Crystal record: Ba2Y2Ag2S4TeSe (Amm2)

This crystal was built from BaYAgS2Se (Cmcm) by replacing 50% of the Se by Te in an ordered pattern.

Our DFT code relaxed the cell in r2SCAN, with our DFT code's soft PAW datasets, plane waves to 500 eV, Gaussian smearing of 0.02 eV. That geometry also served for the hybrid HSE06 (our DFT code). A copy was also relaxed with PBEsol (our DFT code).

Computing times, on virtual CPUs of a shared AMD EPYC server
Method | k-points | One run
r2SCAN (our DFT code) | 7×7×3 | 2.9 min on 1 CPU
PBEsol (our DFT code) | 7×7×3 | 90 s on 1 CPU
TASK (VASP) | 7×7×3 | not given
r2SCAN+D3(BJ)-ATM (our DFT code) | 7×7×3 | 99 s on 1 CPU
HSE06 (our DFT code) | 4×4×2 | 2.3 min on 2 CPUs
HSEsol (our DFT code) | 4×4×2 | 2.6 min on 2 CPUs
One run is the wall time to compute the 12-atom cell from scratch, at fixed geometry with those k-points, plus any analysis of its bands, orbitals and charges, which differs between methods.

A machine-learned potential finds that this structure, once disturbed, distorts and gains at least 15 meV per atom. Spin-orbit coupling is left out of the properties listed below, though the crystal holds Te. The formation energy's elemental references include the S8 molecule.

The crystal is orthorhombic (Amm2). Its primitive cell in extended XYZ format, in Å:
12
Lattice="2.0859 -7.175 0 2.0859 7.175 0 0 0 10.8895" pbc="T T T"
S 2.086 -1.79 0.604
S 2.086 1.763 10.194
S 2.086 1.763 6.14
S 2.086 -1.79 4.841
Te 2.086 -5.829 2.722
Se 2.086 5.858 8.167
Y 2.086 7.15 10.798
Y 2.086 7.15 5.537
Ag 2.086 -0.411 2.722
Ag 2.086 0.304 8.167
Ba 2.086 3.988 2.722
Ba 2.086 -3.807 8.167

Property | r2SCAN | HSE06 | PBEsol
Band gap (eV) | 1.44 | 1.88 | 1.00
Formation energy (eV/atom) | −1.787 | n/a | −1.572
Volume per atom (Å³) | 27.16 | n/a | 25.95
Mean static permittivity | 17.3 | n/a | n/a
Harmonic-mean electron mass (m_e) | 0.818 | n/a | 0.860
Long-wavelength refractive index | 2.46 | n/a | n/a

In r2SCAN the gap is direct.

At 0 K, r2SCAN finds no imaginary vibration at the zone centre, though PBEsol finds it unstable against strain.